Relaxed structures: CsO

In CsO, a fraction x of the Cs atoms was replaced by Rb. Every composition used one cell of 8 atoms with 4 of these sites, and the atoms and the lattice relaxed.

CsO (Cmce), relaxed in r2SCAN+D3(BJ)-ATM (our DFT code):
{"group": "Cmce", "cell": {"a": 7.53, "b": 7.666, "c": 7.183}, "sites": [["Cs", "8e", 0.25, 0.1615, 0.75], ["O", "8f", 0, 0.0778, 0.4375]]}

CsO (Cmce), relaxed in LDA (CP2K):
{"group": "Cmce", "cell": {"a": 7.305, "b": 7.476, "c": 7.065}, "sites": [["Cs", "8e", 0.25, 0.1659, 0.75], ["O", "8f", 0, 0.0776, 0.4346]]}

Cs3RbO4 (C2), relaxed in r2SCAN (our DFT code):
{"group": "C2", "cell": {"a": 7.451, "b": 7.619, "c": 7.12, "beta": 92.7}, "sites": [["Cs", "2a", 0, 0.409, 0], ["Cs", "2a", 0, 0.9119, 0], ["Cs", "2b", 0, 0.5945, 0.5], ["O", "4c", 0.2359, 0.328, 0.6801], ["O", "4c", 0.2459, 0.1705, 0.8056], ["Rb", "2b", 0, 0.0876, 0.5]]}

Cs3RbO4 (C2), relaxed in PBEsol (our DFT code):
{"group": "C2", "cell": {"a": 7.349, "b": 7.514, "c": 7.052, "beta": 92.64}, "sites": [["Cs", "2a", 0, 0.4106, 0], ["Cs", "2a", 0, 0.9133, 0], ["Cs", "2b", 0, 0.5925, 0.5], ["O", "4c", 0.2356, 0.3279, 0.6799], ["O", "4c", 0.2472, 0.1709, 0.8069], ["Rb", "2b", 0, 0.086, 0.5]]}

Cs3RbO4 (C2), relaxed in LDA (CP2K):
{"group": "C2", "cell": {"a": 7.239, "b": 7.396, "c": 6.962, "beta": 93.09}, "sites": [["Cs", "2a", 0, 0.4114, 0], ["Cs", "2a", 0, 0.917, 0], ["Cs", "2b", 0, 0.5934, 0.5], ["O", "4c", 0.2338, 0.3281, 0.6772], ["O", "4c", 0.2468, 0.1702, 0.8084], ["Rb", "2b", 0, 0.0818, 0.5]]}

CsRbO2 (C2221), relaxed in PBEsol (our DFT code):
{"group": "C222_1", "cell": {"a": 7.24, "b": 7.435, "c": 6.963}, "sites": [["Cs", "4b", 0, 0.3421, 0.25], ["O", "8c", 0.2325, 0.0798, 0.064], ["Rb", "4b", 0, 0.1626, 0.75]]}

CsRbO2 (C2221), relaxed in r2SCAN+D3(BJ)-ATM (our DFT code):
{"group": "C222_1", "cell": {"a": 7.303, "b": 7.484, "c": 6.991}, "sites": [["Cs", "4b", 0, 0.3436, 0.25], ["O", "8c", 0.2321, 0.0805, 0.0635], ["Rb", "4b", 0, 0.1623, 0.75]]}

CsRbO2 (C2221), relaxed in LDA (CP2K):
{"group": "C222_1", "cell": {"a": 7.137, "b": 7.305, "c": 6.884}, "sites": [["Cs", "4b", 0, 0.3426, 0.25], ["O", "8c", 0.2294, 0.0807, 0.0652], ["Rb", "4b", 0, 0.1657, 0.75]]}

CsRb3O4 (C2), relaxed in r2SCAN (our DFT code):
{"group": "C2", "cell": {"a": 7.207, "b": 7.415, "c": 6.925, "beta": 92.65}, "sites": [["Cs", "2a", 0, 0.4047, 0], ["O", "4c", 0.2363, 0.6697, 0.1944], ["O", "4c", 0.2459, 0.8326, 0.3232], ["Rb", "2a", 0, 0.9134, 0], ["Rb", "2b", 0, 0.0873, 0.5], ["Rb", "2b", 0, 0.59, 0.5]]}

CsRb3O4 (C2), relaxed in PBEsol (our DFT code):
{"group": "C2", "cell": {"a": 7.13, "b": 7.336, "c": 6.876, "beta": 92.6}, "sites": [["Cs", "2a", 0, 0.4062, 0], ["O", "4c", 0.2357, 0.6699, 0.1931], ["O", "4c", 0.2469, 0.8321, 0.323], ["Rb", "2a", 0, 0.9145, 0], ["Rb", "2b", 0, 0.0863, 0.5], ["Rb", "2b", 0, 0.5888, 0.5]]}

CsRb3O4 (C2), relaxed in LDA (CP2K):
{"group": "C2", "cell": {"a": 7.031, "b": 7.218, "c": 6.774, "beta": 93.16}, "sites": [["Cs", "2a", 0, 0.4044, 0], ["O", "4c", 0.2334, 0.6698, 0.1929], ["O", "4c", 0.2467, 0.8331, 0.326], ["Rb", "2a", 0, 0.9182, 0], ["Rb", "2b", 0, 0.0833, 0.5], ["Rb", "2b", 0, 0.5881, 0.5]]}

RbO (Cmce), relaxed in r2SCAN+D3(BJ)-ATM (our DFT code):
{"group": "Cmce", "cell": {"a": 7.05, "b": 7.262, "c": 6.789}, "sites": [["O", "8f", 0, 0.0832, 0.4343], ["Rb", "8e", 0.25, 0.162, 0.75]]}

RbO (Cmce), relaxed in LDA (CP2K):
{"group": "Cmce", "cell": {"a": 6.901, "b": 7.104, "c": 6.685}, "sites": [["O", "8f", 0, 0.0832, 0.4327], ["Rb", "8e", 0.25, 0.1646, 0.75]]}
